Relaxed structures: CuGaO2

Hydrostatic pressure was applied to CuGaO2. The atoms and the lattice relaxed at each pressure.

CuGaO2 (R3m), unstable to distortion according to a learned potential, relaxed in PBE (VASP):
{"group": "R3m", "cell": {"a": 3.291, "c": 16.055}, "sites": [["Cu", "3a", 0, 0, 0.4895], ["Ga", "3a", 0, 0, 0.0046], ["O", "3a", 0, 0, 0.1208], ["O", "3a", 0, 0, 0.6351]]}

CuGaO2 (R3m), at 1.5 GPa, relaxed in PBE (VASP):
{"group": "R3m", "cell": {"a": 3.281, "c": 15.903}, "sites": [["Cu", "3a", 0, 0, 0.4903], ["Ga", "3a", 0, 0, 0.0041], ["O", "3a", 0, 0, 0.1211], ["O", "3a", 0, 0, 0.6345]]}

CuGaO2 (R3m), at 3 GPa, relaxed in PBE (VASP):
{"group": "R3m", "cell": {"a": 3.271, "c": 15.776}, "sites": [["Cu", "3a", 0, 0, 0.4909], ["Ga", "3a", 0, 0, 0.0038], ["O", "3a", 0, 0, 0.1213], ["O", "3a", 0, 0, 0.634]]}

CuGaO2 (R3m), at 6 GPa, relaxed in PBE (VASP):
{"group": "R3m", "cell": {"a": 3.254, "c": 15.548}, "sites": [["Cu", "3a", 0, 0, 0.5086], ["Ga", "3a", 0, 0, 0.9968], ["O", "3a", 0, 0, 0.3665], ["O", "3a", 0, 0, 0.8781]]}
